Relaxed structures: Ga2Al2PN3

Films of Ga2Al2PN3 with (110) faces were cut to different thicknesses. Each has the bulk's composition, and bare surfaces. Indices refer to the conventional cell of the ordered crystal (Fmm2). The in-plane lattice was held at the bulk's, and all atoms relaxed.

The (110) surface of Ga2Al2PN3 (Fmm2), 4.8 Å film, relaxed in PBE (VASP):
16
Lattice="4.7731 0 0 0 9.2807 0 0 0 17.511" pbc="T T F"
Ga 0.723 4.614 6.922
Al 2.422 2.815 7.085
N 1.265 1.404 7.299
P 2.71 7.117 7.32
N 3.952 3.696 7.771
N 1.443 6.027 8.102
Ga 2.054 9.229 8.212
Al 0.158 2.223 8.592
Al 4.68 6.863 8.919
Ga 2.784 4.588 9.299
N 3.395 1.386 9.409
N 0.886 8.336 9.74
P 2.128 2.476 10.191
N 3.573 6.044 10.212
Al 2.416 7.455 10.426
Ga 4.115 9.254 10.59

The (110) surface of Ga2Al2PN3 (Fmm2), 7.2 Å film, relaxed in PBE (VASP):
24
Lattice="4.7731 0 0 0 9.2807 0 0 0 19.8973" pbc="T T F"
Ga 0.516 4.584 6.773
Al 2.153 2.676 7.027
P 2.848 7.319 7.164
N 3.715 3.491 7.63
N 1.268 1.274 7.721
N 1.493 6.174 7.774
Al 4.662 2.077 8.708
Ga 2.656 4.864 8.726
Ga 2.311 9.217 8.697
Al 0.077 7.009 8.839
N 3.629 1.022 9.949
P 1.242 3.522 9.949
N 3.629 5.978 9.949
N 1.242 8.114 9.949
Al 2.407 7.009 11.059
Al 2.595 2.077 11.19
Ga 4.601 4.864 11.171
Ga 0.173 9.217 11.201
N 0.991 6.174 12.124
N 1.216 1.274 12.177
N 3.542 3.491 12.267
P 4.409 7.319 12.733
Al 0.331 2.676 12.87
Ga 1.968 4.584 13.125

The (110) surface of Ga2Al2PN3 (Fmm2), 9.5 Å film, relaxed in PBE (VASP):
32
Lattice="4.7731 0 0 0 9.2807 0 0 0 22.2836" pbc="T T F"
Ga 0.567 4.599 6.789
Al 2.193 2.692 7.003
P 2.851 7.258 7.228
N 3.747 3.542 7.593
N 1.301 1.276 7.676
N 1.501 6.126 7.861
Al 4.693 2.138 8.615
Ga 2.31 9.195 8.671
Ga 2.72 4.831 8.81
Al 0.025 6.941 8.897
N 3.62 1.151 9.837
P 1.245 3.513 9.943
N 1.175 8.069 9.943
N 3.666 5.923 10.106
Ga 0.166 0.141 10.935
Al 2.243 6.852 11.076
Al 2.66 2.211 11.208
Ga 4.737 4.781 11.349
N 1.237 1.283 12.178
N 3.728 3.428 12.341
P 3.658 8.154 12.34
N 1.284 5.791 12.447
Al 0.105 2.301 13.387
Ga 2.184 0.19 13.474
Ga 2.593 4.555 13.613
Al 0.21 6.779 13.668
N 3.403 1.485 14.423
N 3.602 5.916 14.608
N 1.156 8.183 14.69
P 2.052 2.618 15.056
Al 2.71 7.332 15.281
Ga 4.336 9.239 15.494

The (110) surface of Ga2Al2PN3 (Fmm2), 11.9 Å film, relaxed in PBE (VASP):
40
Lattice="4.7731 0 0 0 9.2807 0 0 0 24.6699" pbc="T T F"
Ga 0.546 4.605 6.801
Al 2.179 2.698 6.993
P 2.857 7.238 7.238
N 3.734 3.53 7.602
N 1.294 1.28 7.667
N 1.51 6.114 7.889
Al 4.675 2.12 8.621
Ga 2.315 9.208 8.657
Ga 2.716 4.804 8.836
Al 0.03 6.945 8.899
N 3.621 1.137 9.863
N 1.18 8.109 9.911
P 1.234 3.471 9.953
N 3.678 5.91 10.106
Ga 0.207 0.147 10.986
Al 2.266 6.925 11.008
Al 2.606 2.151 11.239
Ga 4.749 4.749 11.344
N 1.275 1.242 12.335
N 3.661 3.361 12.335
N 1.275 5.91 12.335
P 3.661 8.177 12.335
Ga 2.573 4.749 13.326
Al 4.717 2.151 13.431
Ga 2.342 0.147 13.683
Al 0.283 6.925 13.662
N 3.644 5.91 14.564
P 1.315 3.471 14.717
N 3.701 1.137 14.807
N 1.369 8.109 14.759
Ga 4.606 4.804 15.834
Al 2.519 6.945 15.771
Al 2.647 2.12 16.048
Ga 0.234 9.208 16.013
N 1.039 6.114 16.781
N 1.255 1.28 17.003
N 3.588 3.53 17.068
P 4.465 7.238 17.432
Al 0.37 2.698 17.677
Ga 2.003 4.605 17.869
